Relaxed structures: CaSiO3

In CaSiO3, every Si atom was replaced by Zr or Sn. Each began in the structure of CaSiO3, and the atoms and the lattice relaxed within its symmetry.

CaZrO3 (Pm-3m), unstable to distortion according to a learned potential, relaxed in WC (ABINIT):
{"group": "Pm-3m", "cell": {"a": 4.098}, "sites": [["Ca", "1a", 0, 0, 0], ["O", "3c", 0, 0.5, 0.5], ["Zr", "1b", 0.5, 0.5, 0.5]]}

CaSnO3 (Pm-3m), unstable to distortion according to a learned potential, relaxed in HSE06 (our DFT code):
{"group": "Pm-3m", "cell": {"a": 4.013}, "sites": [["Ca", "1a", 0, 0, 0], ["O", "3c", 0, 0.5, 0.5], ["Sn", "1b", 0.5, 0.5, 0.5]]}

CaSnO3 (Pm-3m), unstable to distortion according to a learned potential, relaxed in WC (ABINIT):
{"group": "Pm-3m", "cell": {"a": 4.016}, "sites": [["Ca", "1a", 0, 0, 0], ["O", "3c", 0, 0.5, 0.5], ["Sn", "1b", 0.5, 0.5, 0.5]]}
